Relaxed structures: InVP2I2

In InVP2I2, every I atom was replaced by Cl or Br. Each began in the structure of InVP2I2, and the atoms and the lattice relaxed within its symmetry.

InVP2Br2 (P-6m2), held on the lattice of InVP2I2, relaxed in PBE+D3(BJ) (GPAW):
{"group": "P-6m2", "cell": {"a": 3.768, "c": 12.295}, "sites": [["Br", "2i", "2/3", "1/3", 0.1609], ["In", "1c", "1/3", "2/3", 0], ["P", "2h", "1/3", "2/3", 0.41], ["V", "1f", "2/3", "1/3", 0.5]]}
